Relaxed structures: TaNb2N3

Hydrostatic pressure was applied to TaNb2N3. The atoms and the lattice relaxed at each pressure.

TaNb2N3 (Immm), at 2 GPa, relaxed in r2SCAN (VASP):
{"group": "Immm", "cell": {"a": 3.106, "b": 4.394, "c": 9.399}, "sites": [["N", "2a", 0, 0, 0], ["N", "4i", 0, 0, 0.3434], ["Nb", "4j", 0, 0.5, 0.323], ["Ta", "2d", 0, 0.5, 0]]}

TaNb2N3 (Immm), at 2 GPa, relaxed in PBE (Quantum ESPRESSO):
{"group": "Immm", "cell": {"a": 3.118, "b": 4.406, "c": 9.376}, "sites": [["N", "2a", 0, 0, 0], ["N", "4i", 0, 0, 0.3407], ["Nb", "4j", 0, 0.5, 0.3261], ["Ta", "2d", 0, 0.5, 0]]}

TaNb2N3 (Immm), at 2 GPa, relaxed in PBEsol (SIESTA):
{"group": "Immm", "cell": {"a": 3.096, "b": 4.378, "c": 9.316}, "sites": [["N", "2a", 0, 0, 0], ["N", "4i", 0, 0, 0.3401], ["Nb", "4j", 0, 0.5, 0.327], ["Ta", "2d", 0, 0.5, 0]]}

TaNb2N3 (Immm), at 4 GPa, relaxed in r2SCAN (VASP):
{"group": "Immm", "cell": {"a": 3.101, "b": 4.386, "c": 9.376}, "sites": [["N", "2a", 0, 0, 0], ["N", "4i", 0, 0, 0.3431], ["Nb", "4j", 0, 0.5, 0.3234], ["Ta", "2d", 0, 0.5, 0]]}

TaNb2N3 (Immm), at 4 GPa, relaxed in PBE (Quantum ESPRESSO):
{"group": "Immm", "cell": {"a": 3.111, "b": 4.397, "c": 9.359}, "sites": [["N", "2a", 0, 0, 0], ["N", "4i", 0, 0, 0.3405], ["Nb", "4j", 0, 0.5, 0.3263], ["Ta", "2d", 0, 0.5, 0]]}

TaNb2N3 (Immm), at 4 GPa, relaxed in PBEsol (SIESTA):
{"group": "Immm", "cell": {"a": 3.091, "b": 4.37, "c": 9.295}, "sites": [["N", "2a", 0, 0, 0], ["N", "4i", 0, 0, 0.3399], ["Nb", "4j", 0, 0.5, 0.3272], ["Ta", "2d", 0, 0.5, 0]]}

TaNb2N3 (Immm), at 6 GPa, relaxed in r2SCAN (VASP):
{"group": "Immm", "cell": {"a": 3.096, "b": 4.378, "c": 9.351}, "sites": [["N", "2a", 0, 0, 0], ["N", "4i", 0, 0, 0.3428], ["Nb", "4j", 0, 0.5, 0.3238], ["Ta", "2d", 0, 0.5, 0]]}

TaNb2N3 (Immm), at 6 GPa, relaxed in PBE (Quantum ESPRESSO):
{"group": "Immm", "cell": {"a": 3.106, "b": 4.389, "c": 9.334}, "sites": [["N", "2a", 0, 0, 0], ["N", "4i", 0, 0, 0.3402], ["Nb", "4j", 0, 0.5, 0.3266], ["Ta", "2d", 0, 0.5, 0]]}

TaNb2N3 (Immm), at 6 GPa, relaxed in PBEsol (SIESTA):
{"group": "Immm", "cell": {"a": 3.085, "b": 4.362, "c": 9.279}, "sites": [["N", "2a", 0, 0, 0], ["N", "4i", 0, 0, 0.3398], ["Nb", "4j", 0, 0.5, 0.3274], ["Ta", "2d", 0, 0.5, 0]]}
